Relaxed structures: CsIF2

In CsIF2, every Cs atom was replaced by Na, K or Rb. Each began in the structure of CsIF2, and the atoms and the lattice relaxed within its symmetry.

CsIF2 (R-3m), unstable to distortion according to a learned potential, relaxed in PBE+D3(BJ) (CP2K):
{"group": "R-3m", "cell": {"a": 6.105, "c": 10.332}, "sites": [["Cs", "3a", 0, 0, 0], ["F", "6c", 0, 0, 0.2922], ["I", "3b", 0, 0, 0.5]]}

NaIF2 (R-3m), unstable to distortion according to a learned potential, relaxed in PBE+D3(BJ) (CP2K):
{"group": "R-3m", "cell": {"a": 5.949, "c": 8.642}, "sites": [["F", "6c", 0, 0, 0.2521], ["I", "3b", 0, 0, 0.5], ["Na", "3a", 0, 0, 0]]}

KIF2 (R-3m), unstable to distortion according to a learned potential, relaxed in PBE+D3(BJ) (CP2K):
{"group": "R-3m", "cell": {"a": 5.885, "c": 9.547}, "sites": [["F", "6c", 0, 0, 0.2754], ["I", "3b", 0, 0, 0.5], ["K", "3a", 0, 0, 0]]}

RbIF2 (R-3m), unstable to distortion according to a learned potential, relaxed in PBE+D3(BJ) (CP2K):
{"group": "R-3m", "cell": {"a": 5.943, "c": 9.95}, "sites": [["F", "6c", 0, 0, 0.2844], ["I", "3b", 0, 0, 0.5], ["Rb", "3a", 0, 0, 0]]}

RbIF2 (R-3m), held on the lattice of CsIF2, relaxed in PBEsol (GPAW):
{"group": "R-3m", "cell": {"a": 5.987, "c": 10.184}, "sites": [["F", "6c", 0, 0, 0.2926], ["I", "3b", 0, 0, 0.5], ["Rb", "3a", 0, 0, 0]]}

RbIF2 (R-3m), held on the lattice of CsIF2, relaxed in PBE+D3(BJ) (CP2K):
{"group": "R-3m", "cell": {"a": 6.106, "c": 10.332}, "sites": [["F", "6c", 0, 0, 0.2914], ["I", "3b", 0, 0, 0.5], ["Rb", "3a", 0, 0, 0]]}
